Relaxed structures: CSi5N8

One point defect at a time was put into CSi5N8: Si vacancy (site 2 of 2); Si-on-C antisite. The perfect cell has 56 atoms. Its lattice was held, and the atoms relaxed.

A neutral Si vacancy (site 2 of 2) in CSi5N8 (I-4), 56-atom cell, spin-polarized, relaxed in PBEsol (VASP):
{"group": "I-4", "cell": {"a": 9.009, "c": 12.325}, "sites": [["C", "8g", 0.2491, 0.7499, 0.124], ["N", "8g", 0.0921, 0.3829, 0.6642], ["N", "8g", 0.0963, 0.8808, 0.4188], ["N", "8g", 0.0979, 0.3799, 0.1714], ["N", "8g", 0.1035, 0.883, 0.921], ["N", "8g", 0.14, 0.3293, 0.9507], ["N", "8g", 0.1401, 0.3369, 0.4435], ["N", "8g", 0.1402, 0.8322, 0.694], ["N", "8g", 0.1408, 0.8415, 0.1964], ["Si", "2b", 0, 0, 0.5], ["Si", "2c", 0, 0.5, 0.25], ["Si", "2d", 0, 0.5, 0.75], ["Si", "8g", 0.0552, 0.1999, 0.6886], ["Si", "8g", 0.0566, 0.697, 0.4379], ["Si", "8g", 0.057, 0.7056, 0.9431], ["Si", "8g", 0.0578, 0.1941, 0.1897]]}

A neutral Si-on-C antisite in CSi5N8 (I-4), 56-atom cell, relaxed in PBEsol (VASP):
{"group": "I-4", "cell": {"a": 9.009, "c": 12.325}, "sites": [["C", "2a", 0, 0, 0], ["C", "2c", 0, 0.5, 0.25], ["C", "2d", 0, 0.5, 0.75], ["N", "8g", 0.0814, 0.6128, 0.1812], ["N", "8g", 0.0861, 0.1105, 0.929], ["N", "8g", 0.0868, 0.608, 0.6803], ["N", "8g", 0.0993, 0.1259, 0.4206], ["N", "8g", 0.1266, 0.1527, 0.7051], ["N", "8g", 0.1272, 0.6532, 0.4556], ["N", "8g", 0.1287, 0.6533, 0.9559], ["N", "8g", 0.1325, 0.1543, 0.2019], ["Si", "2b", 0, 0, 0.5], ["Si", "8g", 0.0517, 0.8086, 0.1855], ["Si", "8g", 0.0542, 0.3067, 0.9347], ["Si", "8g", 0.0575, 0.8011, 0.6896], ["Si", "8g", 0.0576, 0.3147, 0.4316], ["Si", "8g", 0.2476, 0.7521, 0.3769]]}
